Relaxed structures: Ti8Si5Ge3

A uniaxial stress strained Ti8Si5Ge3 along [001]. Positive strain is tensile. Indices refer to the conventional cell of the ordered crystal (P2/m). The atoms and the rest of the lattice relaxed, so that the only stress is the imposed one.

Ti8Si5Ge3 (P2/m), +1% uniaxial strain along [001], relaxed in PBEsol:
{"group": "P2/m", "cell": {"a": 4.31, "b": 3.601, "c": 15.251, "beta": 94.4}, "sites": [["Ge", "1g", 0.5, 0, 0.5], ["Ge", "2n", 0, 0.5, 0.2489], ["Si", "1b", 0, 0.5, 0], ["Si", "1d", 0.5, 0, 0], ["Si", "1f", 0, 0.5, 0.5], ["Si", "2m", 0.4988, 0, 0.7513], ["Ti", "2m", 0.0013, 0, 0.6238], ["Ti", "2m", 0.0032, 0, 0.1212], ["Ti", "2n", 0.4978, 0.5, 0.8765], ["Ti", "2n", 0.4997, 0.5, 0.6271]]}

Ti8Si5Ge3 (P2/m), +2% uniaxial strain along [001], relaxed in PBEsol:
{"group": "P2/m", "cell": {"a": 4.296, "b": 3.588, "c": 15.402, "beta": 94.47}, "sites": [["Ge", "1g", 0.5, 0, 0.5], ["Ge", "2n", 0.0008, 0.5, 0.2489], ["Si", "1b", 0, 0.5, 0], ["Si", "1d", 0.5, 0, 0], ["Si", "1f", 0, 0.5, 0.5], ["Si", "2m", 0.4983, 0, 0.7513], ["Ti", "2m", 0.0003, 0, 0.376], ["Ti", "2m", 0.0038, 0, 0.1212], ["Ti", "2n", 0.4973, 0.5, 0.8765], ["Ti", "2n", 0.4981, 0.5, 0.6271]]}

Ti8Si5Ge3 (P2/m), +3% uniaxial strain along [001], relaxed in PBEsol:
{"group": "P2/m", "cell": {"a": 4.285, "b": 3.573, "c": 15.553, "beta": 94.6}, "sites": [["Ge", "1g", 0.5, 0, 0.5], ["Ge", "2n", 0.0008, 0.5, 0.2488], ["Si", "1b", 0, 0.5, 0], ["Si", "1d", 0.5, 0, 0], ["Si", "1f", 0, 0.5, 0.5], ["Si", "2m", 0.4985, 0, 0.7513], ["Ti", "2m", 0.0001, 0, 0.3758], ["Ti", "2m", 0.0036, 0, 0.1212], ["Ti", "2n", 0.4974, 0.5, 0.8766], ["Ti", "2n", 0.4983, 0.5, 0.6272]]}

Ti8Si5Ge3 (P2/m), +3% uniaxial strain along [001], other dimensions held, relaxed in PBEsol:
{"group": "P2/m", "cell": {"a": 4.327, "b": 3.616, "c": 15.553, "beta": 94.48}, "sites": [["Ge", "1g", 0.5, 0, 0.5], ["Ge", "2n", 0.0006, 0.5, 0.2488], ["Si", "1b", 0, 0.5, 0], ["Si", "1d", 0.5, 0, 0], ["Si", "1f", 0, 0.5, 0.5], ["Si", "2m", 0.4985, 0, 0.7513], ["Ti", "2m", 0.0003, 0, 0.624], ["Ti", "2m", 0.0043, 0, 0.1211], ["Ti", "2n", 0.4967, 0.5, 0.8766], ["Ti", "2n", 0.4987, 0.5, 0.6272]]}
